Relaxed structures: Ge3Si5

One point defect at a time was put into Ge3Si5: Ge vacancy (site 2 of 2); Ge interstitial; H interstitial. The perfect cell has 32 atoms. Its lattice was held, and the atoms relaxed.

A neutral Ge vacancy (site 2 of 2) in Ge3Si5 (Amm2), 32-atom cell, relaxed in r2SCAN (VASP):
31
Lattice="0 -7.8095 0 -7.8036 3.9048 0 0 0 -11.0235" pbc="T T T"
Ge -1.891 -5.857 -10.981
Ge -5.778 -1.952 -10.99
Ge -1.862 -1.952 -11.011
Ge -5.812 1.952 -11.002
Si -3.86 -5.857 -9.583
Si -7.735 -1.952 -9.574
Si -3.814 -1.952 -9.591
Si -7.744 1.952 -9.566
Si -7.742 -3.901 -8.214
Ge -3.843 -3.902 -8.188
Si -7.742 -0.004 -8.214
Ge -3.843 -0.003 -8.188
Si -1.845 -3.953 -6.802
Si -5.841 -3.866 -6.804
Si -5.841 -0.038 -6.804
Si -1.845 0.048 -6.802
Ge -1.908 -1.952 -5.475
Ge -5.767 1.952 -5.483
Si -1.804 -5.857 -5.405
Ge -5.97 -1.952 -5.32
Si -3.77 -5.857 -4.071
Si -7.736 1.952 -4.102
Si -3.885 -1.952 -4.048
Ge -7.731 -3.827 -2.851
Ge -7.731 -0.078 -2.851
Si -3.828 -3.909 -2.713
Si -3.828 0.004 -2.713
Si -5.791 -3.897 -1.392
Si -1.87 -3.921 -1.391
Si -5.791 -0.008 -1.392
Si -1.87 0.016 -1.391

A neutral Ge vacancy (site 2 of 2) in Ge3Si5 (Amm2), 32-atom cell, relaxed in LDA (GPAW):
31
Lattice="0 -7.7663 0 -7.7582 3.8831 0 0 0 -10.9536" pbc="T T T"
Ge -1.885 -5.825 -10.91
Ge -5.74 -1.942 -10.919
Si -3.858 -5.825 -9.529
Si -7.69 -1.942 -9.509
Si -3.772 -1.942 -9.537
Si -7.7 1.942 -9.499
Si -7.699 -3.877 -8.154
Si -7.699 -0.006 -8.154
Ge -3.82 -3.88 -8.125
Ge -3.82 -0.003 -8.125
Si -1.828 -3.948 -6.737
Si -5.814 -3.83 -6.741
Si -5.814 -0.053 -6.741
Si -1.828 0.064 -6.737
Ge -1.888 -1.942 -5.434
Ge -5.743 1.942 -5.44
Si -1.729 -5.825 -5.301
Ge -5.992 -1.942 -5.22
Si -3.745 -5.825 -4.045
Si -3.865 -1.942 -4.019
Si -7.691 1.942 -4.031
Ge -7.685 -3.681 -2.927
Ge -7.685 -0.202 -2.927
Si -3.807 -3.888 -2.691
Si -3.807 0.005 -2.691
Si -5.78 -3.862 -1.404
Si -1.837 -3.913 -1.404
Si -5.78 -0.021 -1.404
Si -1.837 0.03 -1.404
Ge -1.831 -1.942 -0.016
Ge -5.8 1.942 -0.005

A neutral Ge interstitial in Ge3Si5 (Amm2), 32-atom cell, relaxed in r2SCAN (VASP):
{"group": "Cmm2", "cell": {"a": 7.81, "b": 15.607, "c": 11.024}, "sites": [["Ge", "2a", 0, 0, 0.2511], ["Ge", "2b", 0, 0.5, 0.2565], ["Ge", "2b", 0, 0.5, 0.9895], ["Ge", "4e", 0, 0.2506, 0.7489], ["Ge", "8f", 0.2429, 0.1282, 0.0002], ["Ge", "8f", 0.2491, 0.3751, 0.5008], ["Si", "2a", 0, 0, 0.7377], ["Si", "2b", 0, 0.5, 0.7488], ["Si", "4c", 0.25, 0.25, 0.3755], ["Si", "4c", 0.25, 0.25, 0.8715], ["Si", "4d", 0.2355, 0, 0.8656], ["Si", "4d", 0.2473, 0, 0.3774], ["Si", "4e", 0, 0.1258, 0.6233], ["Si", "4e", 0, 0.127, 0.1306], ["Si", "4e", 0, 0.2477, 0.2565], ["Si", "4e", 0, 0.3702, 0.1304], ["Si", "4e", 0, 0.3768, 0.6267]]}

A neutral Ge interstitial in Ge3Si5 (Amm2), 32-atom cell, relaxed in LDA (GPAW):
{"group": "Cmm2", "cell": {"a": 7.766, "b": 15.516, "c": 10.954}, "sites": [["Ge", "2a", 0, 0, 0.251], ["Ge", "2b", 0, 0.5, 0.2557], ["Ge", "2b", 0, 0.5, 0.9914], ["Ge", "4e", 0, 0.2505, 0.749], ["Ge", "8f", 0.2437, 0.1278, 0.0001], ["Ge", "8f", 0.2482, 0.3752, 0.5007], ["Si", "2a", 0, 0, 0.7358], ["Si", "2b", 0, 0.5, 0.7498], ["Si", "4c", 0.25, 0.25, 0.3758], ["Si", "4c", 0.25, 0.25, 0.8715], ["Si", "4d", 0.2343, 0, 0.865], ["Si", "4d", 0.2474, 0, 0.3768], ["Si", "4e", 0, 0.1262, 0.6223], ["Si", "4e", 0, 0.1268, 0.1302], ["Si", "4e", 0, 0.2468, 0.2575], ["Si", "4e", 0, 0.3689, 0.1315], ["Si", "4e", 0, 0.3769, 0.6273]]}

A neutral H interstitial in Ge3Si5 (Amm2), 32-atom cell, relaxed in r2SCAN (VASP):
33
Lattice="0 -7.8095 0 -7.8036 3.9048 0 0 0 -11.0235" pbc="T T T"
Ge -1.945 -5.857 -11.007
Ge -5.889 -1.952 -10.987
Ge -2.047 -1.952 -11.016
H -6.878 1.952 -10.29
Si -3.857 -5.857 -9.601
Si -0.019 -5.857 -9.591
Si -3.958 -1.952 -9.616
Si -0.355 -1.952 -9.354
Si -0.064 -7.759 -8.189
Si -0.064 -3.955 -8.189
Ge -3.948 -3.9 -8.241
Ge -3.948 -0.004 -8.241
Si -5.913 -3.909 -6.873
Si -1.988 -3.928 -6.857
Si -5.913 0.004 -6.873
Si -1.988 0.023 -6.857
Ge -5.883 -1.952 -5.489
Ge -1.962 -1.952 -5.517
Ge -5.882 1.952 -5.483
Ge -2.009 -5.857 -5.449
Si -0.032 -5.857 -4.108
Si -3.9 -1.952 -4.126
Si -0.03 -1.952 -4.12
Si -3.949 1.952 -4.058
Si -3.902 -3.881 -2.764
Si -3.902 -0.024 -2.764
Ge -0.032 -3.898 -2.742
Ge -0.032 -0.007 -2.742
Si -1.996 -3.906 -1.371
Si -5.83 -3.838 -1.437
Si -5.83 -0.067 -1.437
Si -1.996 0.002 -1.371
Ge -5.506 1.952 -0.257

A neutral H interstitial in Ge3Si5 (Amm2), 32-atom cell, relaxed in LDA (GPAW):
33
Lattice="0 -7.7663 0 -7.7582 3.8831 0 0 0 -10.9536" pbc="T T T"
Ge -1.936 -5.825 -10.938
Ge -5.856 -1.942 -10.913
H -6.835 1.942 -10.223
Si -3.931 -1.942 -9.555
Si -3.833 -5.825 -9.531
Si -0.02 -5.825 -9.531
Si -0.366 -1.942 -9.284
Ge -3.923 -3.876 -8.187
Ge -3.923 -0.007 -8.187
Si -0.061 -7.711 -8.135
Si -0.061 -3.939 -8.135
Si -5.878 -3.887 -6.828
Si -1.975 -3.908 -6.813
Si -5.878 0.004 -6.828
Si -1.975 0.025 -6.813
Ge -5.848 -1.942 -5.455
Ge -1.948 -1.942 -5.485
Ge -2 -5.825 -5.411
Ge -5.847 1.942 -5.448
Si -0.031 -5.825 -4.083
Si -3.875 -1.942 -4.102
Si -0.03 -1.942 -4.094
Si -3.93 1.942 -4.027
Si -3.88 -3.857 -2.749
Ge -0.035 -3.876 -2.726
Si -3.88 -0.026 -2.749
Ge -0.035 -0.007 -2.726
Si -1.987 -3.887 -1.365
Si -5.799 -3.809 -1.431
Si -5.799 -0.074 -1.431
Si -1.987 0.004 -1.365
Ge -5.46 1.942 -0.265
Ge -2.035 -1.942 -0.001
